Relaxed structures: Zn4Ga5Al2

Films of Zn4Ga5Al2 were cut with (001) or (100) faces. Each has the bulk's composition, and bare surfaces. Indices refer to the conventional cell of the ordered crystal (C2/m). The in-plane lattice was held at the bulk's, and all atoms relaxed.

The (001) surface of Zn4Ga5Al2 (C2/m), 12.1 Å film, relaxed in PBEsol (GPAW):
22
Lattice="10.403 0.0034 0 -0.4014 2.8586 0 0 0 24.3047" pbc="T T F"
Ga 7.097 0.997 6.241
Zn 9.671 1.358 6.914
Al 1.805 0.253 7.139
Ga 4.588 0.644 7.396
Zn 7.657 1.075 8.754
Ga 0.018 0.003 9.251
Zn 2.445 1.801 9.352
Ga 5.205 2.188 9.762
Al 7.811 2.554 10.954
Zn 0.538 1.533 11.332
Ga 3.356 1.929 11.878
Ga 6.013 0.844 12.427
Zn 8.831 1.24 12.972
Al 1.558 0.219 13.351
Ga 4.164 0.585 14.542
Zn 6.923 0.972 14.953
Ga 9.351 2.771 15.054
Zn 1.712 1.698 15.551
Ga 4.781 2.129 16.908
Al 7.564 2.52 17.166
Zn 10.101 1.418 17.391
Ga 2.271 1.776 18.064

The (100) surface of Zn4Ga5Al2 (C2/m), 10.4 Å film, relaxed in PBEsol (GPAW):
11
Lattice="2.8866 0 0 0 6.1546 0 0 0 22.1959" pbc="T T F"
Ga 1.443 1.205 6.549
Ga 0 3.428 7.529
Zn 0 5.792 8.422
Al 1.443 1.734 9.352
Zn 0 3.754 10.286
Ga 1.443 5.781 11.098
Zn 0 1.653 11.91
Al 1.443 3.672 12.844
Zn 0 5.77 13.774
Ga 0 1.978 14.666
Ga 1.443 4.201 15.647
